Computed properties of HfW2MoN4 (P3m1)

The starting structure is that of MoN (P6_3/mmc), with 1/2 of the Mo replaced by W and 1/4 of the Mo replaced by Hf in one ordered arrangement.

Structure relaxed by PBE in the program VASP. Relaxed separately: the machine-learned potential PET-MAD-S 1.6.

Computing times, on virtual CPUs of a shared server
Method | k-points | One run
PBE (VASP) | 15×15×3 | 4.2 min on 1 CPU
PET-MAD-S 1.6 | n/a | under 1 s on 1 CPU
One run is the wall time to compute the 8-atom cell from scratch, at fixed geometry with those k-points, plus any analysis of its bands, orbitals and charges, which differs between methods.

A machine-learned potential finds that this structure, once disturbed, distorts and gains at least 12 meV per atom. The density of states is a broadened average over interpolated bands, and can be 20% or more from the value at the Fermi level itself. The k-mesh alone can make changes of about 3% in the density of states, so its trend here is hardly resolved.

The crystal is trigonal (P3m1). Its primitive cell in extended XYZ format, in Å:
8
Lattice="2.5109 1.4497 0 -2.5109 1.4497 0 0 0 11.6242" pbc="T T T"
N 0.837 1.45 1.422
N -0.837 1.45 4.278
N 0.837 1.45 7.35
N -0.837 1.45 10.21
Mo 0 0 8.751
Hf 0 0 5.827
W 0 0 11.605
W 0 0 2.866

At 0 K, PET-MAD-S 1.6 finds it unstable, with imaginary vibration in a supercell of 32 atoms (down to 223i cm⁻¹).

Property | PBE | PET-MAD-S 1.6
Formation energy (eV/atom) | −0.523 | −0.618
Volume per atom (Å³) | 10.58 | 10.44
Bulk modulus (GPa) | n/a | 314
Density of states at E_F (states/eV per atom) | 0.35 | n/a

It has no band gap in PBE, and the states at the Fermi level are mainly W d and Mo d.